Relaxed structures: SrCo2P2

One point defect at a time was put into SrCo2P2: Co vacancy; P-on-Co antisite. The perfect cell has 25 atoms. Its lattice was held, and the atoms relaxed.

A neutral Co vacancy in SrCo2P2 (I4/mmm), 25-atom cell, spin-polarized, relaxed in PBEsol (VASP):
{"group": "I-4", "cell": {"a": 8.335, "c": 11.442}, "sites": [["Co", "2c", 0, 0.5, 0.25], ["Co", "8g", 0.1013, 0.1943, 0.7504], ["Co", "8g", 0.106, 0.1996, 0.2499], ["P", "4e", 0, 0, 0.3511], ["P", "8g", 0.094, 0.6863, 0.8385], ["P", "8g", 0.0965, 0.7006, 0.1482], ["Sr", "2a", 0, 0, 0], ["Sr", "8g", 0.1, 0.6985, 0.5025]]}

A neutral P-on-Co antisite in SrCo2P2 (I4/mmm), 25-atom cell, relaxed in PBEsol (VASP):
25
Lattice="-1.8637 5.591 -5.7208 -5.591 -1.8637 -5.7208 -5.591 -1.8637 5.7208" pbc="T T T"
Co -7.528 1.847 -8.588
Co -5.692 3.638 -8.528
P -7.524 3.698 -7.404
Sr -5.601 -1.858 -5.663
Sr -5.563 1.782 -5.708
Sr -9.39 1.886 -5.683
P -7.22 3.738 -4.286
P -11.232 -0.027 -3.996
P -7.449 0.039 -3.976
P -3.785 3.741 -4
P -3.627 -0.003 -3.81
Co -7.5 -1.844 -2.851
Co -9.352 0.004 -2.892
Co -7.508 1.967 -2.881
Co -5.611 0.001 -2.797
Co -3.83 1.941 -2.803
Co -5.619 3.765 -2.81
P -9.384 -1.831 -1.711
P -5.673 1.886 -1.682
P -9.393 1.796 -1.649
P -1.94 1.926 -1.644
Sr -7.487 0.011 0.002
Sr -3.712 0.064 -0.046
P -7.095 -1.859 2.845
Co -5.659 -0.08 2.824
